Relaxed structures: Cs2ThCl4IBr

In Cs2ThCl4IBr, every Cs atom was replaced by K or Rb. Each began in the structure of Cs2ThCl4IBr, and the atoms and the lattice relaxed within its symmetry.

Cs2ThCl4IBr (Cm), relaxed in HSE06 (our DFT code):
{"group": "Cm", "cell": {"a": 14.347, "b": 7.831, "c": 6.414, "beta": 92.06}, "sites": [["Br", "2a", 0.1764, 0, 0.7856], ["Cl", "4b", 0.0712, 0.247, 0.2429], ["Cl", "4b", 0.4317, 0.2493, 0.7567], ["Cs", "2a", 0.1484, 0.5, 0.7239], ["Cs", "2a", 0.3486, 0, 0.2705], ["I", "2a", 0.3167, 0.5, 0.2268], ["Th", "2a", 0.004, 0, 0.994]]}

Cs2ThCl4IBr (Cm), relaxed in MS0 (VASP):
{"group": "Cm", "cell": {"a": 14.2, "b": 7.804, "c": 6.327, "beta": 91.78}, "sites": [["Br", "2a", 0.1776, 0, 0.7759], ["Cl", "4b", 0.0735, 0.2474, 0.2429], ["Cl", "4b", 0.4298, 0.2478, 0.756], ["Cs", "2a", 0.1483, 0.5, 0.7271], ["Cs", "2a", 0.3462, 0, 0.272], ["I", "2a", 0.317, 0.5, 0.2347], ["Th", "2a", 0.0043, 0, 0.9925]]}

Cs2ThCl4IBr (Cm), relaxed in r2SCAN+rVV10+SOC (our DFT code):
{"group": "Cm", "cell": {"a": 13.853, "b": 7.674, "c": 6.136, "beta": 91.7}, "sites": [["Br", "2a", 0.1802, 0, 0.7598], ["Cl", "4b", 0.0773, 0.252, 0.2467], ["Cl", "4b", 0.4251, 0.2414, 0.753], ["Cs", "2a", 0.1485, 0.5, 0.7376], ["Cs", "2a", 0.3453, 0, 0.2631], ["I", "2a", 0.3166, 0.5, 0.25], ["Th", "2a", 0.0044, 0, 0.9902]]}

K2ThCl4IBr (Cm), unstable to distortion according to a learned potential, relaxed in PBEsol (our DFT code) (doubtful: two programs disagree under PBEsol):
{"group": "Cm", "cell": {"a": 14.047, "b": 7.327, "c": 6.175, "beta": 99.85}, "sites": [["Br", "2a", 0.1801, 0, 0.8371], ["Cl", "4b", 0.0706, 0.2614, 0.2813], ["Cl", "4b", 0.4309, 0.2342, 0.7288], ["I", "2a", 0.3121, 0.5, 0.1824], ["K", "2a", 0.1289, 0.5, 0.7235], ["K", "2a", 0.3723, 0, 0.2378], ["Th", "2a", 0.0035, 0, 0.9988]]}

K2ThCl4IBr (Cm), unstable to distortion according to a learned potential, relaxed in r2SCAN (our DFT code) (doubtful: two programs disagree under PBEsol):
{"group": "Cm", "cell": {"a": 14.16, "b": 7.416, "c": 6.232, "beta": 99.38}, "sites": [["Br", "2a", 0.1806, 0, 0.8364], ["Cl", "4b", 0.0696, 0.26, 0.2807], ["Cl", "4b", 0.4319, 0.2342, 0.7304], ["I", "2a", 0.3109, 0.5, 0.182], ["K", "2a", 0.1307, 0.5, 0.7157], ["K", "2a", 0.3713, 0, 0.2454], ["Th", "2a", 0.0034, 0, 0.9984]]}

K2ThCl4IBr (Cm), unstable to distortion according to a learned potential, relaxed in MS0 (VASP):
{"group": "Cm", "cell": {"a": 14.203, "b": 7.405, "c": 6.306, "beta": 100.09}, "sites": [["Br", "2a", 0.18, 0, 0.8435], ["Cl", "4b", 0.069, 0.2585, 0.2799], ["Cl", "4b", 0.4328, 0.2362, 0.73], ["I", "2a", 0.3117, 0.5, 0.1743], ["K", "2a", 0.1308, 0.5, 0.7112], ["K", "2a", 0.3704, 0, 0.2528], ["Th", "2a", 0.0036, 0, 0.9983]]}

K2ThCl4IBr (Cm), unstable to distortion according to a learned potential, relaxed in r2SCAN+rVV10+SOC (our DFT code):
{"group": "Cm", "cell": {"a": 13.806, "b": 7.361, "c": 6.018, "beta": 96.99}, "sites": [["Br", "2a", 0.1847, 0, 0.8134], ["Cl", "4b", 0.0714, 0.2616, 0.2786], ["Cl", "4b", 0.4284, 0.2306, 0.7321], ["I", "2a", 0.3084, 0.5, 0.2044], ["K", "2a", 0.1361, 0.5, 0.7195], ["K", "2a", 0.3676, 0, 0.2462], ["Th", "2a", 0.0035, 0, 0.9952]]}

Rb2ThCl4IBr (Cm), relaxed in PBEsol (our DFT code):
{"group": "Cm", "cell": {"a": 13.937, "b": 7.456, "c": 6.107, "beta": 94.31}, "sites": [["Br", "2a", 0.181, 0, 0.7987], ["Cl", "4b", 0.0707, 0.2577, 0.2638], ["Cl", "4b", 0.4298, 0.2367, 0.7439], ["I", "2a", 0.3114, 0.5, 0.2196], ["Rb", "2a", 0.1426, 0.5, 0.7217], ["Rb", "2a", 0.3606, 0, 0.2487], ["Th", "2a", 0.0034, 0, 0.9958]]}

Rb2ThCl4IBr (Cm), relaxed in r2SCAN (our DFT code):
{"group": "Cm", "cell": {"a": 14.116, "b": 7.553, "c": 6.156, "beta": 93.76}, "sites": [["Br", "2a", 0.181, 0, 0.7955], ["Cl", "4b", 0.0702, 0.2567, 0.2615], ["Cl", "4b", 0.4308, 0.2372, 0.7451], ["I", "2a", 0.3115, 0.5, 0.2203], ["Rb", "2a", 0.1428, 0.5, 0.7196], ["Rb", "2a", 0.359, 0, 0.2564], ["Th", "2a", 0.0037, 0, 0.9949]]}

Rb2ThCl4IBr (Cm), relaxed in MS0 (VASP):
{"group": "Cm", "cell": {"a": 14.154, "b": 7.558, "c": 6.242, "beta": 94.52}, "sites": [["Br", "2a", 0.1799, 0, 0.8049], ["Cl", "4b", 0.0691, 0.2541, 0.2628], ["Cl", "4b", 0.4316, 0.2394, 0.746], ["I", "2a", 0.3117, 0.5, 0.2113], ["Rb", "2a", 0.1443, 0.5, 0.7109], ["Rb", "2a", 0.3591, 0, 0.2594], ["Th", "2a", 0.0036, 0, 0.9959]]}

Rb2ThCl4IBr (Cm), relaxed in r2SCAN+rVV10+SOC (our DFT code):
{"group": "Cm", "cell": {"a": 13.86, "b": 7.486, "c": 5.961, "beta": 92.0}, "sites": [["Br", "2a", 0.1846, 0, 0.7723], ["Cl", "4b", 0.0731, 0.2595, 0.2576], ["Cl", "4b", 0.4283, 0.2338, 0.7447], ["I", "2a", 0.3112, 0.5, 0.2392], ["Rb", "2a", 0.1433, 0.5, 0.7348], ["Rb", "2a", 0.3537, 0, 0.2582], ["Th", "2a", 0.0044, 0, 0.9908]]}

Rb2ThCl4IBr (Cm), held on the lattice of Cs2ThCl4IBr, relaxed in HSE06 (our DFT code):
{"group": "Cm", "cell": {"a": 14.371, "b": 7.826, "c": 6.418, "beta": 92.28}, "sites": [["Br", "2a", 0.1781, 0, 0.8135], ["Cl", "4b", 0.0631, 0.2474, 0.2683], ["Cl", "4b", 0.4387, 0.2447, 0.7686], ["I", "2a", 0.3082, 0.5, 0.208], ["Rb", "2a", 0.1412, 0.5, 0.6978], ["Rb", "2a", 0.3653, 0, 0.1971], ["Th", "2a", 0.0039, 0, 0.0096]]}

Rb2ThCl4IBr (Cm), held on the lattice of Cs2ThCl4IBr, relaxed in PBEsol (our DFT code):
{"group": "Cm", "cell": {"a": 13.923, "b": 7.654, "c": 6.178, "beta": 91.74}, "sites": [["Br", "2a", 0.1827, 0, 0.7936], ["Cl", "4b", 0.0678, 0.2532, 0.2601], ["Cl", "4b", 0.4333, 0.2408, 0.756], ["I", "2a", 0.3084, 0.5, 0.2258], ["Rb", "2a", 0.1414, 0.5, 0.7211], ["Rb", "2a", 0.3615, 0, 0.2275], ["Th", "2a", 0.0038, 0, 0.9998]]}

Rb2ThCl4IBr (Cm), held on the lattice of Cs2ThCl4IBr, relaxed in r2SCAN (our DFT code):
{"group": "Cm", "cell": {"a": 14.133, "b": 7.777, "c": 6.274, "beta": 91.71}, "sites": [["Br", "2a", 0.1821, 0, 0.795], ["Cl", "4b", 0.067, 0.2513, 0.2583], ["Cl", "4b", 0.4345, 0.2422, 0.7565], ["I", "2a", 0.309, 0.5, 0.2233], ["Rb", "2a", 0.141, 0.5, 0.7163], ["Rb", "2a", 0.361, 0, 0.2367], ["Th", "2a", 0.0039, 0, 0.999]]}

Rb2ThCl4IBr (Cm), held on the lattice of Cs2ThCl4IBr, relaxed in MS0 (VASP):
{"group": "Cm", "cell": {"a": 14.204, "b": 7.802, "c": 6.329, "beta": 91.8}, "sites": [["Br", "2a", 0.1804, 0, 0.8018], ["Cl", "4b", 0.0654, 0.2482, 0.2625], ["Cl", "4b", 0.4361, 0.2438, 0.7625], ["I", "2a", 0.3084, 0.5, 0.2176], ["Rb", "2a", 0.142, 0.5, 0.7072], ["Rb", "2a", 0.3621, 0, 0.2202], ["Th", "2a", 0.0039, 0, 0.0032]]}

Rb2ThCl4IBr (Cm), held on the lattice of Cs2ThCl4IBr, relaxed in r2SCAN+rVV10+SOC (our DFT code):
{"group": "Cm", "cell": {"a": 13.853, "b": 7.672, "c": 6.138, "beta": 91.7}, "sites": [["Br", "2a", 0.185, 0, 0.7802], ["Cl", "4b", 0.0707, 0.2545, 0.2543], ["Cl", "4b", 0.4309, 0.2393, 0.7482], ["I", "2a", 0.3096, 0.5, 0.2329], ["Rb", "2a", 0.1423, 0.5, 0.7278], ["Rb", "2a", 0.3557, 0, 0.2618], ["Th", "2a", 0.0042, 0, 0.9923]]}
